Relaxed structures: Ag

In pure Ag, one Ag atom in 27 was replaced by Fe or Pt. All runs used one cell of 27 atoms, in which the atoms and the lattice relaxed.

Fe substituting for Ag in Ag (Fm-3m), 1 in 27, spin-polarized, relaxed in PBEsol (VASP):
{"group": "Fm-3m", "cell": {"a": 12.124}, "sites": [["Ag", "24e", 0, 0, 0.3336], ["Ag", "32f", 0.1667, 0.1667, 0.3333], ["Ag", "48h", 0, 0.1649, 0.1649], ["Fe", "4a", 0, 0, 0]]}

Pt substituting for Ag in Ag (Fm-3m), 1 in 27, relaxed in PBEsol (VASP):
{"group": "Fm-3m", "cell": {"a": 12.14}, "sites": [["Ag", "24e", 0, 0, 0.3337], ["Ag", "32f", 0.1667, 0.1667, 0.3333], ["Ag", "48h", 0, 0.166, 0.166], ["Pt", "4a", 0, 0, 0]]}
